Computed properties of Ca4LiAg (P4/mmm)

This crystal was modelled from Ca4AuAg (P4/mmm) by replacing Au by Li.

How was it computed?
Structure relaxed by PBEsol in our DFT code. Relaxed separately: the machine-learned potential PET-MAD-S 1.6.

Computing times, on virtual CPUs of a shared Intel Xeon server
Method | k-points | One run
PBEsol (our DFT code) | 7×7×5 | 44 s on 1 CPU
r2SCAN (our DFT code) | 7×7×5 | 76 s on 1 CPU
HSE06 (our DFT code) | 6×6×4 | 2 min on 4 CPUs
PET-MAD-S 1.6 | n/a | under 1 s on 1 CPU
One run is the wall time to compute the 6-atom cell from scratch, at fixed geometry with those k-points, plus any analysis of its bands, orbitals and charges, which differs between methods.

The plasma energy is the unscreened one, from the bands' slopes on the Fermi surface, which was sampled on a fine grid of its own, and not on the k-mesh. It is not the plasmon's energy, which is shifted by transitions between bands. Among metals that have been measured, Drude fits to optical data mostly come within 10% of such values for simple and noble metals. They are up to about 40% lower for transition metals and their compounds, and lower still for strongly correlated ones. The mean over directions is a root mean square. The product ρλ of resistivity and mean free path follows from the Fermi surface alone, which was sampled on a fine grid of its own, and not on the k-mesh. It assumes one mean free path λ for all electrons, and gives neither ρ nor λ by itself. The smaller it is, the less resistivity a thin film's or wire's surfaces add. As a guide to real films it is rough: among metals that have been measured, fits to resistivity against thickness match it for some, and are larger for most, at times tenfold. The mean over directions is a harmonic one.

Where are the atoms?
data_Ca4LiAg
_symmetry_space_group_name_H-M 'P4/mmm'
_symmetry_Int_Tables_number 123
_cell_length_a 5.244
_cell_length_b 5.244
_cell_length_c 7.556
_cell_angle_alpha 90
_cell_angle_beta 90
_cell_angle_gamma 90
loop_
_atom_site_label
_atom_site_fract_x
_atom_site_fract_y
_atom_site_fract_z
Ca1 0 0.5 0.2362
Ag1 0 0 0
Li1 0.5 0.5 0.5

What does the calculation predict?
Property | PBEsol | PET-MAD-S 1.6
Formation energy (eV/atom) | 0.058 | 0.055
Volume per atom (Å³) | 34.63 | 35.79
Drude plasma energy (mean over directions), in eV | 3.61 | n/a
Resistivity times mean free path, ρλ (mean over directions), in 10⁻¹⁶ Ω m² | 18.5 | n/a

It has no band gap in PBEsol. It has none in HSE06 either. BLYP in the program VASP disagrees on the formation energy, giving −0.080 eV/atom.

What is known of its stability?
At 0 K, PBEsol finds an imaginary vibration in a supercell of 108 atoms, which may only come from too few k-points. In PBEsol it is unstable against its elements.